Relaxed structures: BaSrPt2Ge6

A uniaxial stress strained BaSrPt2Ge6 along [001]. Positive strain is tensile. Indices refer to the conventional cell of the ordered crystal (Amm2). On the tetragonal axes of the simpler crystal in which Sr and Ba aren't told apart, [001] is of the type <001>. The atoms and the rest of the lattice relaxed, so that the only stress is the imposed one.

BaSrPt2Ge6 (Amm2), relaxed in SOGGA (VASP):
{"group": "Amm2", "cell": {"a": 6.346, "b": 6.384, "c": 10.066}, "sites": [["Ba", "2b", 0.5, 0, 0.5001], ["Ge", "2a", 0, 0, 0.5981], ["Ge", "2b", 0.5, 0, 0.0999], ["Ge", "8f", 0.2483, 0.2482, 0.7457], ["Pt", "2a", 0, 0, 0.3523], ["Pt", "2b", 0.5, 0, 0.8548], ["Sr", "2a", 0, 0, 0.0006]]}

BaSrPt2Ge6 (Amm2), relaxed in rev-vdW-DF2 (CP2K):
{"group": "Amm2", "cell": {"a": 6.532, "b": 6.568, "c": 10.307}, "sites": [["Ba", "2b", 0.5, 0, 0.4986], ["Ge", "2a", 0, 0, 0.5967], ["Ge", "2b", 0.5, 0, 0.0989], ["Ge", "8f", 0.2474, 0.2478, 0.7469], ["Pt", "2a", 0, 0, 0.3517], ["Pt", "2b", 0.5, 0, 0.8545], ["Sr", "2a", 0, 0, 0.0005]]}

BaSrPt2Ge6 (Amm2), -0.5% uniaxial strain along [001], relaxed in r2SCAN (our DFT code):
{"group": "Amm2", "cell": {"a": 6.439, "b": 6.48, "c": 10.116}, "sites": [["Ba", "2b", 0.5, 0, 0.499], ["Ge", "2a", 0, 0, 0.5989], ["Ge", "2b", 0.5, 0, 0.1009], ["Ge", "8f", 0.2471, 0.2475, 0.7461], ["Pt", "2a", 0, 0, 0.3507], ["Pt", "2b", 0.5, 0, 0.8535], ["Sr", "2a", 0, 0, 0.001]]}

BaSrPt2Ge6 (Amm2), -0.5% uniaxial strain along [001], relaxed in PBEsol (our DFT code):
{"group": "Amm2", "cell": {"a": 6.386, "b": 6.427, "c": 10.058}, "sites": [["Ba", "2b", 0.5, 0, 0.4998], ["Ge", "2a", 0, 0, 0.5984], ["Ge", "2b", 0.5, 0, 0.1004], ["Ge", "8f", 0.248, 0.248, 0.7458], ["Pt", "2a", 0, 0, 0.3516], ["Pt", "2b", 0.5, 0, 0.8544], ["Sr", "2a", 0, 0, 0.0008]]}

BaSrPt2Ge6 (Amm2), -0.5% uniaxial strain along [001], relaxed in SOGGA (VASP):
{"group": "Amm2", "cell": {"a": 6.354, "b": 6.394, "c": 10.019}, "sites": [["Ba", "2b", 0.5, 0, 0.4998], ["Ge", "2a", 0, 0, 0.5984], ["Ge", "2b", 0.5, 0, 0.1005], ["Ge", "8f", 0.2482, 0.248, 0.7457], ["Pt", "2a", 0, 0, 0.3518], ["Pt", "2b", 0.5, 0, 0.8546], ["Sr", "2a", 0, 0, 0.0007]]}

BaSrPt2Ge6 (Amm2), -0.5% uniaxial strain along [001], relaxed in r2SCAN+SOC (our DFT code):
{"group": "Amm2", "cell": {"a": 6.441, "b": 6.464, "c": 10.116}, "sites": [["Ba", "2b", 0.5, 0, 0.4992], ["Ge", "2a", 0, 0, 0.5987], ["Ge", "2b", 0.5, 0, 0.1008], ["Ge", "8f", 0.2472, 0.2476, 0.7461], ["Pt", "2a", 0, 0, 0.3508], ["Pt", "2b", 0.5, 0, 0.8537], ["Sr", "2a", 0, 0, 0.0012]]}

BaSrPt2Ge6 (Amm2), -0.5% uniaxial strain along [001], relaxed in rev-vdW-DF2 (CP2K):
{"group": "Amm2", "cell": {"a": 6.54, "b": 6.578, "c": 10.257}, "sites": [["Ba", "2b", 0.5, 0, 0.4985], ["Ge", "2a", 0, 0, 0.5971], ["Ge", "2b", 0.5, 0, 0.0994], ["Ge", "8f", 0.2473, 0.2478, 0.7469], ["Pt", "2a", 0, 0, 0.3513], ["Pt", "2b", 0.5, 0, 0.8542], ["Sr", "2a", 0, 0, 0.0004]]}

BaSrPt2Ge6 (Amm2), -1% uniaxial strain along [001], relaxed in r2SCAN (our DFT code):
{"group": "Amm2", "cell": {"a": 6.448, "b": 6.491, "c": 10.065}, "sites": [["Ba", "2b", 0.5, 0, 0.4988], ["Ge", "2a", 0, 0, 0.5993], ["Ge", "2b", 0.5, 0, 0.1014], ["Ge", "8f", 0.2471, 0.2475, 0.7462], ["Pt", "2a", 0, 0, 0.3504], ["Pt", "2b", 0.5, 0, 0.8534], ["Sr", "2a", 0, 0, 0.0008]]}

BaSrPt2Ge6 (Amm2), -1% uniaxial strain along [001], relaxed in PBEsol (our DFT code):
{"group": "Amm2", "cell": {"a": 6.395, "b": 6.438, "c": 10.007}, "sites": [["Ba", "2b", 0.5, 0, 0.4995], ["Ge", "2a", 0, 0, 0.5988], ["Ge", "2b", 0.5, 0, 0.101], ["Ge", "8f", 0.2479, 0.2479, 0.7458], ["Pt", "2a", 0, 0, 0.3512], ["Pt", "2b", 0.5, 0, 0.8542], ["Sr", "2a", 0, 0, 0.0006]]}

BaSrPt2Ge6 (Amm2), -1% uniaxial strain along [001], relaxed in SOGGA (VASP):
{"group": "Amm2", "cell": {"a": 6.363, "b": 6.405, "c": 9.969}, "sites": [["Ba", "2b", 0.5, 0, 0.4995], ["Ge", "2a", 0, 0, 0.5988], ["Ge", "2b", 0.5, 0, 0.1011], ["Ge", "8f", 0.2481, 0.2479, 0.7457], ["Pt", "2a", 0, 0, 0.3515], ["Pt", "2b", 0.5, 0, 0.8544], ["Sr", "2a", 0, 0, 0.0005]]}

BaSrPt2Ge6 (Amm2), -1% uniaxial strain along [001], relaxed in r2SCAN+SOC (our DFT code):
{"group": "Amm2", "cell": {"a": 6.449, "b": 6.475, "c": 10.065}, "sites": [["Ba", "2b", 0.5, 0, 0.4989], ["Ge", "2a", 0, 0, 0.5991], ["Ge", "2b", 0.5, 0, 0.1013], ["Ge", "8f", 0.2471, 0.2475, 0.7461], ["Pt", "2a", 0, 0, 0.3505], ["Pt", "2b", 0.5, 0, 0.8535], ["Sr", "2a", 0, 0, 0.0009]]}

BaSrPt2Ge6 (Amm2), -1% uniaxial strain along [001], relaxed in rev-vdW-DF2 (CP2K):
{"group": "Amm2", "cell": {"a": 6.55, "b": 6.589, "c": 10.205}, "sites": [["Ba", "2b", 0.5, 0, 0.4983], ["Ge", "2a", 0, 0, 0.5975], ["Ge", "2b", 0.5, 0, 0.0999], ["Ge", "8f", 0.2472, 0.2477, 0.7469], ["Pt", "2a", 0, 0, 0.3509], ["Pt", "2b", 0.5, 0, 0.854], ["Sr", "2a", 0, 0, 0.0002]]}

BaSrPt2Ge6 (Amm2), -1.5% uniaxial strain along [001], relaxed in r2SCAN (our DFT code):
{"group": "Amm2", "cell": {"a": 6.457, "b": 6.502, "c": 10.014}, "sites": [["Ba", "2b", 0.5, 0, 0.4985], ["Ge", "2a", 0, 0, 0.5997], ["Ge", "2b", 0.5, 0, 0.102], ["Ge", "8f", 0.247, 0.2474, 0.7462], ["Pt", "2a", 0, 0, 0.3501], ["Pt", "2b", 0.5, 0, 0.8532], ["Sr", "2a", 0, 0, 0.0005]]}

BaSrPt2Ge6 (Amm2), -1.5% uniaxial strain along [001], relaxed in PBEsol (our DFT code):
{"group": "Amm2", "cell": {"a": 6.405, "b": 6.449, "c": 9.957}, "sites": [["Ba", "2b", 0.5, 0, 0.4991], ["Ge", "2a", 0, 0, 0.5992], ["Ge", "2b", 0.5, 0, 0.1016], ["Ge", "8f", 0.2478, 0.2478, 0.7458], ["Pt", "2a", 0, 0, 0.3509], ["Pt", "2b", 0.5, 0, 0.854], ["Sr", "2a", 0, 0, 0.0004]]}

BaSrPt2Ge6 (Amm2), -1.5% uniaxial strain along [001], relaxed in SOGGA (VASP):
{"group": "Amm2", "cell": {"a": 6.372, "b": 6.416, "c": 9.919}, "sites": [["Ba", "2b", 0.5, 0, 0.4992], ["Ge", "2a", 0, 0, 0.5992], ["Ge", "2b", 0.5, 0, 0.1017], ["Ge", "8f", 0.2481, 0.2479, 0.7457], ["Pt", "2a", 0, 0, 0.3511], ["Pt", "2b", 0.5, 0, 0.8542], ["Sr", "2a", 0, 0, 0.0003]]}

BaSrPt2Ge6 (Amm2), -1.5% uniaxial strain along [001], relaxed in r2SCAN+SOC (our DFT code):
{"group": "Amm2", "cell": {"a": 6.458, "b": 6.486, "c": 10.015}, "sites": [["Ba", "2b", 0.5, 0, 0.4986], ["Ge", "2a", 0, 0, 0.5995], ["Ge", "2b", 0.5, 0, 0.1018], ["Ge", "8f", 0.2471, 0.2475, 0.7461], ["Pt", "2a", 0, 0, 0.3502], ["Pt", "2b", 0.5, 0, 0.8533], ["Sr", "2a", 0, 0, 0.0007]]}

BaSrPt2Ge6 (Amm2), -1.5% uniaxial strain along [001], relaxed in HSE06 (our DFT code):
{"group": "Amm2", "cell": {"a": 6.427, "b": 6.472, "c": 10.047}, "sites": [["Ba", "2b", 0.5, 0, 0.4995], ["Ge", "2a", 0, 0, 0.5986], ["Ge", "2b", 0.5, 0, 0.1006], ["Ge", "8f", 0.2477, 0.2478, 0.7463], ["Pt", "2a", 0, 0, 0.3505], ["Pt", "2b", 0.5, 0, 0.8533], ["Sr", "2a", 0, 0, 0.0009]]}

BaSrPt2Ge6 (Amm2), -1.5% uniaxial strain along [001], relaxed in rev-vdW-DF2 (CP2K):
{"group": "Amm2", "cell": {"a": 6.559, "b": 6.6, "c": 10.154}, "sites": [["Ba", "2b", 0.5, 0, 0.4981], ["Ge", "2a", 0, 0, 0.598], ["Ge", "2b", 0.5, 0, 0.1005], ["Ge", "8f", 0.2472, 0.2476, 0.7469], ["Pt", "2a", 0, 0, 0.3505], ["Pt", "2b", 0.5, 0, 0.8537], ["Sr", "2a", 0, 0, 0.0001]]}

BaSrPt2Ge6 (Amm2), -1.5% uniaxial strain along [001], other dimensions held, relaxed in r2SCAN (our DFT code):
{"group": "Amm2", "cell": {"a": 6.43, "b": 6.471, "c": 10.014}, "sites": [["Ba", "2b", 0.5, 0, 0.4986], ["Ge", "2a", 0, 0, 0.5996], ["Ge", "2b", 0.5, 0, 0.1019], ["Ge", "8f", 0.2471, 0.2474, 0.746], ["Pt", "2a", 0, 0, 0.3506], ["Pt", "2b", 0.5, 0, 0.8536], ["Sr", "2a", 0, 0, 0.0005]]}

BaSrPt2Ge6 (Amm2), -1.5% uniaxial strain along [001], other dimensions held, relaxed in PBEsol (our DFT code):
{"group": "Amm2", "cell": {"a": 6.377, "b": 6.416, "c": 9.957}, "sites": [["Ba", "2b", 0.5, 0, 0.4992], ["Ge", "2a", 0, 0, 0.5991], ["Ge", "2b", 0.5, 0, 0.1015], ["Ge", "8f", 0.2479, 0.2478, 0.7456], ["Pt", "2a", 0, 0, 0.3514], ["Pt", "2b", 0.5, 0, 0.8544], ["Sr", "2a", 0, 0, 0.0004]]}

BaSrPt2Ge6 (Amm2), -1.5% uniaxial strain along [001], other dimensions held, relaxed in SOGGA (VASP):
{"group": "Amm2", "cell": {"a": 6.345, "b": 6.383, "c": 9.919}, "sites": [["Ba", "2b", 0.5, 0, 0.4993], ["Ge", "2a", 0, 0, 0.5991], ["Ge", "2b", 0.5, 0, 0.1016], ["Ge", "8f", 0.2481, 0.2479, 0.7455], ["Pt", "2a", 0, 0, 0.3516], ["Pt", "2b", 0.5, 0, 0.8546], ["Sr", "2a", 0, 0, 0.0003]]}

BaSrPt2Ge6 (Amm2), -1.5% uniaxial strain along [001], other dimensions held, relaxed in r2SCAN+SOC (our DFT code):
{"group": "Amm2", "cell": {"a": 6.432, "b": 6.453, "c": 10.015}, "sites": [["Ba", "2b", 0.5, 0, 0.4987], ["Ge", "2a", 0, 0, 0.5994], ["Ge", "2b", 0.5, 0, 0.1017], ["Ge", "8f", 0.2471, 0.2475, 0.7459], ["Pt", "2a", 0, 0, 0.3507], ["Pt", "2b", 0.5, 0, 0.8537], ["Sr", "2a", 0, 0, 0.0007]]}

BaSrPt2Ge6 (Amm2), -1.5% uniaxial strain along [001], other dimensions held, relaxed in rev-vdW-DF2 (CP2K):
{"group": "Amm2", "cell": {"a": 6.531, "b": 6.568, "c": 10.154}, "sites": [["Ba", "2b", 0.5, 0, 0.4981], ["Ge", "2a", 0, 0, 0.5979], ["Ge", "2b", 0.5, 0, 0.1004], ["Ge", "8f", 0.2472, 0.2476, 0.7467], ["Pt", "2a", 0, 0, 0.351], ["Pt", "2b", 0.5, 0, 0.8541], ["Sr", "2a", 0, 0, 0.0003]]}
